Relaxed structures: Ta2Co2Al

In Ta2Co2Al, one Al atom in 6 was replaced by Ga or Ge. All runs used one cell of 30 atoms, in which the atoms and the lattice relaxed.

Ga substituting for Al in Ta2Co2Al (P4/mbm), 1 in 6, relaxed in r2SCAN (VASP):
{"group": "P4/m", "cell": {"a": 6.815, "c": 9.191}, "sites": [["Al", "1c", 0.5, 0.5, 0], ["Al", "2g", 0, 0, 0.3353], ["Al", "2h", 0.5, 0.5, 0.3333], ["Co", "4j", 0.1296, 0.3723, 0], ["Co", "8l", 0.1287, 0.3711, 0.3328], ["Ga", "1a", 0, 0, 0], ["Ta", "4k", 0.1717, 0.6717, 0.5], ["Ta", "8l", 0.1716, 0.6714, 0.1667]]}

Ga substituting for Al in Ta2Co2Al (P4/mbm), 1 in 6, relaxed in PBEsol (VASP):
{"group": "P4/m", "cell": {"a": 6.78, "c": 9.172}, "sites": [["Al", "1c", 0.5, 0.5, 0], ["Al", "2g", 0, 0, 0.3351], ["Al", "2h", 0.5, 0.5, 0.333], ["Co", "4j", 0.1292, 0.3727, 0], ["Co", "8l", 0.1284, 0.3715, 0.3329], ["Ga", "1a", 0, 0, 0], ["Ta", "4k", 0.1716, 0.6715, 0.5], ["Ta", "8l", 0.1711, 0.6717, 0.1667]]}

Ge substituting for Al in Ta2Co2Al (P4/mbm), 1 in 6, relaxed in r2SCAN (VASP):
{"group": "P4/m", "cell": {"a": 6.799, "c": 9.229}, "sites": [["Al", "1c", 0.5, 0.5, 0], ["Al", "2g", 0, 0, 0.3381], ["Al", "2h", 0.5, 0.5, 0.333], ["Co", "4j", 0.1296, 0.3724, 0], ["Co", "8l", 0.1287, 0.3709, 0.3326], ["Ge", "1a", 0, 0, 0], ["Ta", "4k", 0.1723, 0.6713, 0.5], ["Ta", "8l", 0.1716, 0.6714, 0.1672]]}

Ge substituting for Al in Ta2Co2Al (P4/mbm), 1 in 6, relaxed in PBEsol (VASP):
{"group": "P4/m", "cell": {"a": 6.768, "c": 9.204}, "sites": [["Al", "1c", 0.5, 0.5, 0], ["Al", "2g", 0, 0, 0.3379], ["Al", "2h", 0.5, 0.5, 0.3326], ["Co", "4j", 0.1294, 0.373, 0], ["Co", "8l", 0.1285, 0.3714, 0.3327], ["Ge", "1a", 0, 0, 0], ["Ta", "4k", 0.1722, 0.671, 0.5], ["Ta", "8l", 0.1708, 0.672, 0.1671]]}
